Computed properties of Nb2W2S5Te2Se (Pm)

This crystal was modelled from Nb2W2S5Se3 (Pm; itself made from WS2 by substitution) by replacing 66.7% of the Se by Te in an ordered pattern.

VASP relaxed the cell in r2SCAN+D3(BJ), with PBE PAW potentials (S, Se, Nb_sv, Te, W_sv), a 450 eV cutoff, Gaussian smearing of 0.1 eV. A copy was also relaxed with PBE+D3(BJ) (VASP).

Computing times, on virtual CPUs of a shared server
Method | k-points | One run
r2SCAN+D3(BJ) (VASP) | 5×9×3 | not given
r2SCAN+D3(BJ) (GPAW) | 5×9×3 | 10 min on 8 CPUs
PBE+D3(BJ) (VASP) | 5×9×3 | not given
One run is the wall time to compute the 12-atom cell from scratch, at fixed geometry with those k-points, plus any analysis of its bands, orbitals and charges, which differs between methods.

The density of states is a broadened average over interpolated bands, and can be 20% or more from the value at the Fermi level itself. The formation energy's elemental references include the S8 molecule. A review of the runs doubts the density of states, as the average over energy may be far from the value at the Fermi level itself, and can even change the other way.

The crystal is monoclinic (Pm). Its primitive cell in POSCAR format:
Nb2W2S5Te2Se
1.0
5.7695 0 0.0507
0 3.2999 0
0.1111 0 13.2964
S Te Se Nb W
5 2 1 2 2
Direct
0.1519 0.5 0.8709
0.8441 0.5 0.363
0.6546 0 0.6435
0.3524 0 0.1396
0.3433 0 0.3689
0.1522 0.5 0.5986
0.8556 0.5 0.1101
0.644 0 0.8857
0.8251 0.5 0.7559
0.315 0 0.7569
0.1886 0.5 0.2536
0.6734 0 0.2532

Property | Method and value
Formation energy (eV/atom) | r2SCAN+D3(BJ) gives −0.850, PBE+D3(BJ) gives −0.791
Volume per atom (Å³) | r2SCAN+D3(BJ) gives 21.09, PBE+D3(BJ) gives 20.23
Density of states within 0.4 eV of E_F (states/eV per atom) | r2SCAN+D3(BJ) gives 0.35, PBE+D3(BJ) gives 0.37

It has no band gap in r2SCAN+D3(BJ), and the states at the Fermi level are mainly Nb d.